Relaxed structures: MoO2

The outermost plane of O on both faces of a (110) film of MoO2 was replaced by S or Se. The film has 18 atoms in its cell. They relaxed, at the in-plane lattice that an earlier step gave it.

A (110) film of MoO2, about 10 Å thick, relaxed in PBEsol:
18
Lattice="6.9365 0 0 0 2.6915 0 0 0 22.9559" pbc="T T F"
O 3.467 0 6.54
O 1.472 1.346 7.908
Mo 3.467 1.346 7.912
O 5.462 1.346 7.908
Mo 6.935 0 8.146
O 3.467 0 9.486
O 6.935 0 9.977
Mo 3.467 0 11.478
O 1.956 1.346 11.478
O 4.978 1.346 11.478
Mo 6.935 1.346 11.478
O 6.935 0 12.979
O 3.467 0 13.47
Mo 6.935 0 14.81
O 1.472 1.346 15.048
Mo 3.467 1.346 15.044
O 5.462 1.346 15.048
O 3.467 0 16.416

A (110) film of MoO2, about 10 Å thick, relaxed in r2SCAN:
18
Lattice="6.9365 0 0 0 2.6915 0 0 0 22.9559" pbc="T T F"
O 3.467 0 6.511
O 1.469 1.346 7.873
Mo 3.467 1.346 7.886
O 5.464 1.346 7.873
Mo 6.935 0 8.138
O 3.467 0 9.473
O 6.935 0 9.964
Mo 3.467 0 11.478
O 1.952 1.346 11.478
O 4.982 1.346 11.478
Mo 6.935 1.346 11.478
O 6.935 0 12.992
O 3.467 0 13.483
Mo 6.935 0 14.818
O 1.469 1.346 15.082
Mo 3.467 1.346 15.07
O 5.464 1.346 15.082
O 3.467 0 16.445

A (110) film of MoO2, about 10 Å thick, with S for the outermost O, relaxed in PBEsol:
18
Lattice="6.9365 0 0 0 2.6915 0 0 0 22.8766" pbc="T T F"
S 3.467 0 5.887
O 1.472 1.346 7.867
Mo 3.467 1.346 7.871
O 5.462 1.346 7.867
Mo 6.935 0 8.103
O 3.467 0 9.435
O 6.935 0 9.935
Mo 3.467 0 11.438
O 1.956 1.346 11.438
O 4.978 1.346 11.438
Mo 6.935 1.346 11.438
O 6.935 0 12.942
O 3.467 0 13.441
Mo 6.935 0 14.773
O 1.472 1.346 15.009
Mo 3.467 1.346 15.005
O 5.462 1.346 15.009
S 3.467 0 16.99

A (110) film of MoO2, about 10 Å thick, with S for the outermost O, relaxed in r2SCAN:
18
Lattice="6.9365 0 0 0 2.6915 0 0 0 22.8766" pbc="T T F"
S 3.467 0 5.822
O 1.466 1.346 7.824
Mo 3.467 1.346 7.843
O 5.467 1.346 7.824
Mo 6.935 0 8.093
O 3.467 0 9.413
O 6.935 0 9.92
Mo 3.467 0 11.438
O 1.951 1.346 11.438
O 4.983 1.346 11.438
Mo 6.935 1.346 11.438
O 6.935 0 12.956
O 3.467 0 13.464
Mo 6.935 0 14.784
Mo 3.467 1.346 15.034
O 1.466 1.346 15.053
O 5.467 1.346 15.053
S 3.467 0 17.054

A (110) film of MoO2, about 10 Å thick, with Se for the outermost O, relaxed in PBEsol:
18
Lattice="6.9365 0 0 0 2.6915 0 0 0 22.8766" pbc="T T F"
Se 3.467 0 5.666
O 1.483 1.346 7.864
Mo 3.467 1.346 7.917
O 5.451 1.346 7.864
Mo 6.935 0 8.086
O 3.467 0 9.422
O 6.935 0 9.927
Mo 3.467 0 11.438
O 1.955 1.346 11.438
O 4.979 1.346 11.438
Mo 6.935 1.346 11.438
O 6.935 0 12.949
O 3.467 0 13.455
Mo 6.935 0 14.791
O 1.483 1.346 15.012
Mo 3.467 1.346 14.96
O 5.451 1.346 15.012
Se 3.467 0 17.211

A (110) film of MoO2, about 10 Å thick, with Se for the outermost O, relaxed in r2SCAN:
18
Lattice="6.9365 0 0 0 2.6915 0 0 0 22.8766" pbc="T T F"
Se 3.467 0 5.602
O 1.476 1.346 7.815
O 5.458 1.346 7.815
Mo 3.467 1.346 7.885
Mo 6.935 0 8.078
O 3.467 0 9.404
O 6.935 0 9.913
Mo 3.467 0 11.438
O 1.951 1.346 11.438
O 4.983 1.346 11.438
Mo 6.935 1.346 11.438
O 6.935 0 12.964
O 3.467 0 13.473
Mo 6.935 0 14.799
Mo 3.467 1.346 14.991
O 1.476 1.346 15.062
O 5.458 1.346 15.062
Se 3.467 0 17.274
